Computed properties of Nb2VC3 (P-3m1)

Nb2VC3 was derived from Ta2VC3 (P-3m1; itself made from TaC by substitution) by replacing Ta by Nb.

How was it computed?
r2SCAN: meta-GGA DFT (our DFT code), gave the structure
HSE06: hybrid DFT (our DFT code), relaxed for itself

Computing times, on virtual CPUs of a shared AMD EPYC server
Method | k-points | One run
r2SCAN (our DFT code) | 13×13×5 | 18 s on 1 CPU
mBEEF (VASP) | 13×13×5 | not given
revTPSS (VASP) | 13×13×5 | not given
HSE06 (our DFT code) | 11×11×4 | 46 s on 2 CPUs
PBEsol+DMFT (w2dynamics) | 18×18×8 | not given
One run is the wall time to compute the 6-atom cell from scratch, at fixed geometry with those k-points, plus any analysis of its bands, orbitals and charges, which differs between methods. DMFT's k-points and times are for primitive cells, which can have fewer atoms, and one run covers its bands and all the iterations of its loop.

The formation energy's elemental references include diamond-cubic C. The plasma energy is the unscreened one, from the bands' slopes on the Fermi surface, which was sampled on a fine grid of its own, and not on the k-mesh. It is not the plasmon's energy, which is shifted by transitions between bands. Among metals that have been measured, Drude fits to optical data mostly come within 10% of such values for simple and noble metals. They are up to about 40% lower for transition metals and their compounds, and lower still for strongly correlated ones. The mean over directions is a root mean square. The product ρλ of resistivity and mean free path follows from the Fermi surface alone, which was sampled on a fine grid of its own, and not on the k-mesh. It assumes one mean free path λ for all electrons, and gives neither ρ nor λ by itself. The smaller it is, the less resistivity a thin film's or wire's surfaces add. As a guide to real films it is rough: among metals that have been measured, fits to resistivity against thickness match it for some, and are larger for most, at times tenfold. The mean over directions is a harmonic one. HSE06 tends to make a metal's bands too wide and its moments too large, so a GGA is often nearer to measurement.

Where are the atoms?
The crystal is trigonal (P-3m1). Its primitive cell in extended XYZ format, in Å:
6
Lattice="3.1069 0 0 -1.5535 2.6907 0 0 0 7.5352" pbc="T T T"
C 1.553 0.897 4.921
C 0 1.794 2.614
C 0 0 0
V 0 0 3.768
Nb 0 1.794 6.21
Nb 1.553 0.897 1.325

What does the calculation predict?
Property | Method and value
Formation energy (eV/atom) | r2SCAN gives −0.620, HSE06 gives −0.606
Volume per atom (Å³) | r2SCAN gives 10.50, HSE06 gives 10.27
Drude plasma energy (mean over directions), in eV | r2SCAN gives 5.64
Resistivity times mean free path, ρλ (mean over directions), in 10⁻¹⁶ Ω m² | r2SCAN gives 8.7

It has no band gap in r2SCAN, and the states at the Fermi level are mainly Nb d and V d. It has none in HSE06 either. Dynamical mean-field theory (PBEsol+DMFT in w2dynamics; U = 3 eV and J = 0.48 eV on Nb d; U = 4.9 eV and J = 0.64 eV on V d) describes the paramagnet at 600 K. Such results depend on U and J. The paramagnet is a Fermi liquid. It has a mass enhancement of 1.1 and no large unscreened d moment.

What is known of its stability?
At 0 K, HSE06 finds no imaginary vibration at the zone centre.